Magnetic moments of LiSrVF6 (P-31c)

The starting structure is Materials Project mp-1208625.

VASP relaxed the atoms and the lattice in PBE+U, with PBE PAW potentials (Li_sv, F, V_pv, Sr_sv), a 520 eV cutoff, Gaussian smearing of 0.05 eV, U = 3.25 eV on V d and 5×5×2 k-points along the computed cell's own vectors. r2SCAN was run once at that geometry, with no U, from the same starting spins. The spins are collinear and spin–orbit coupling is left out, so no moment has an orbital part. An atom's moment is the part within a sphere round it, so the atoms' moments needn't add up to the cell's. In a test, such moments on V to Ni lay typically 0.2 to 0.4 μB from measured ordered moments. In a test, a search of spin orders like the one below ended with antiparallel spins for three in four known antiferromagnets, and with parallel ones for seven in eight ferromagnets.

Computing times, on virtual CPUs of a shared server
Method | k-points | Work | Runs | Total CPU time
PBE+U (VASP) | 5×5×2 | 1 cell of 18 atoms, relaxed | 3 | 25 min
r2SCAN (VASP) | 5×5×2 | 1 cell of 18 atoms, fixed geometry | 1 | 34 min
A total includes any relaxation, mostly from another method's geometry, and further runs for band edges, spin states, other properties or references, whose cells and meshes can differ.

The PBE+U formation energy is against the pure elements, each relaxed by the same method but with no U on V. It includes the fitted corrections of Wang et al. (2021) that the Materials Project uses: −0.462 eV for each F and −1.700 eV for each V. In a test on known compounds, such values lay typically 0.05 eV per atom from measured enthalpies, and over 0.18 in one case of ten. It doesn't show whether the crystal is stable against other compounds.

The crystal is trigonal, P-31c (No. 163), with a = 5.304 Å, c = 10.553 Å. These and the sites are of the conventional cell, and the computed one has 18 atoms.

Element | Site | Position | Spin moment in PBE+U (μB) | Spin moment in r2SCAN (μB)
Li | 2d | 2/3, 1/3, 1/4 | 0.00 | 0.00
F | 12i | 0.0137, 0.3694, 0.3552 | 0.00 | 0.01
V | 2c | 1/3, 2/3, 1/4 | 1.89 | 1.85
Sr | 2b | 0, 0, 0 | 0.00 | 0.00

Property | Method and value
Net spin moment of the 18-atom cell | PBE+U gives 4.00 μB, r2SCAN gives 4.00 μB
Formation energy | PBE+U gives −3.591 eV/atom
Volume | PBE+U gives 14.28 Å³ per atom

In PBE+U the state given has parallel spins, and a gap at the computed k-points. Its spins started with sizes of 3 μB on V. The crystal was first relaxed from a start with parallel spins, and one other pattern of signs was then tried at that geometry. The first state is the one given. The other had antiparallel spins that cancel, and lay within 1 meV per atom of V of it, above or below. So small a difference leaves the true order open. The relaxation kept the symmetry of the atoms and their starting spins. Any distortions of under 0.02 Å were then averaged out.